Relaxed structures: AlBN2

One point defect at a time was put into AlBN2: B vacancy; B-on-Al antisite; O interstitial. The perfect cell has 32 atoms. Its lattice was held, and the atoms relaxed.

A neutral B vacancy in AlBN2 (Cm), 32-atom cell, spin-polarized, relaxed in rev-vdW-DF2 (VASP):
31
Lattice="4.735 0 4.4776 0.9205 5.4412 -4.7547 -0.9205 5.4412 4.7547" pbc="T T T"
N 0.398 2.723 -1.73
N 0.423 5.441 -1.725
N 0.398 8.16 -1.73
Al 3.267 4.086 -0.036
Al 3.267 6.797 -0.036
Al 0.404 2.718 0.129
Al 0.407 5.441 0.13
Al 0.404 8.164 0.129
N 5.056 4.083 0.592
N 5.056 6.799 0.592
N 2.215 2.761 0.687
N 2.244 5.441 0.669
N 2.215 8.122 0.687
B 5.131 4.087 2.081
B 5.131 6.796 2.081
B 2.294 2.873 2.17
B 2.296 5.441 2.175
B 2.294 8.009 2.17
N 2.407 1.678 2.933
N 2.304 4.161 2.864
N 2.304 6.722 2.864
N 2.407 9.204 2.933
N -0.581 5.441 3.031
Al 2.296 4.091 4.757
Al 2.296 6.792 4.757
Al -0.494 5.441 4.91
N 4.127 4.08 5.337
N 4.127 6.803 5.337
N 1.27 5.441 5.389
B 4.151 4.092 6.834
B 4.151 6.791 6.834

A neutral B-on-Al antisite in AlBN2 (Cm), 32-atom cell, relaxed in rev-vdW-DF2 (VASP):
32
Lattice="4.735 0 4.4776 0.9205 5.4412 -4.7547 -0.9205 5.4412 4.7547" pbc="T T T"
B 3.106 5.441 -2.599
N 0.39 2.768 -1.747
N 0.424 5.441 -1.741
N 0.39 8.114 -1.747
Al 3.303 4.091 -0.053
Al 3.303 6.792 -0.053
Al 0.446 2.714 0.12
Al 0.412 5.441 0.141
Al 0.446 8.168 0.12
N 2.273 2.754 0.705
N 2.272 5.441 0.699
N 2.273 8.129 0.705
B 5.187 4.121 2.038
B 5.187 6.761 2.038
B 2.3 2.736 2.202
B 2.308 5.441 2.205
B 2.3 8.146 2.202
N 2.294 1.359 2.838
N 2.294 9.523 2.838
N 2.297 4.088 2.88
N 2.297 6.794 2.88
N -0.596 5.441 3.222
Al 2.259 4.111 4.746
Al 2.259 6.772 4.746
B -0.634 5.441 4.859
N 4.287 1.238 5.253
N 4.287 9.644 5.253
N 4.121 4.082 5.395
N 1.096 5.441 5.406
N 4.121 6.801 5.395
B 4.166 4.076 6.919
B 4.166 6.806 6.919

A neutral O interstitial in AlBN2 (Cm), 32-atom cell, relaxed in rev-vdW-DF2 (VASP):
33
Lattice="4.735 0 4.4776 0.9205 5.4412 -4.7547 -0.9205 5.4412 4.7547" pbc="T T T"
N 0.454 2.751 -1.777
N 0.418 5.475 -1.793
N 0.443 8.2 -1.792
Al 3.23 4.084 -0.071
Al 3.217 6.856 -0.015
Al 0.391 2.755 0.074
Al 0.398 5.471 0.066
Al 0.403 8.206 0.069
N 5.033 4.108 0.529
N 2.198 2.729 0.662
N 2.223 5.449 0.678
N 2.215 8.253 0.711
B 5.121 4.114 2.028
B 5.134 6.84 2.028
B 2.291 5.196 2.129
B 2.302 8.55 2.136
B 2.207 0.139 2.191
B 2.223 2.67 2.156
N 2.259 3.923 2.817
N 2.251 1.411 2.875
N 2.27 9.764 2.862
N -0.535 5.466 2.978
N 2.358 6.151 3.139
O 2.663 7.564 3.062
Al 2.292 4.19 4.643
Al -0.54 5.481 4.83
Al 2.338 6.804 4.835
N 4.111 1.4 5.287
N 4.106 4.123 5.273
N 4.181 6.839 5.32
N 1.233 5.493 5.479
B 4.195 4.117 6.78
B 4.234 6.827 6.806
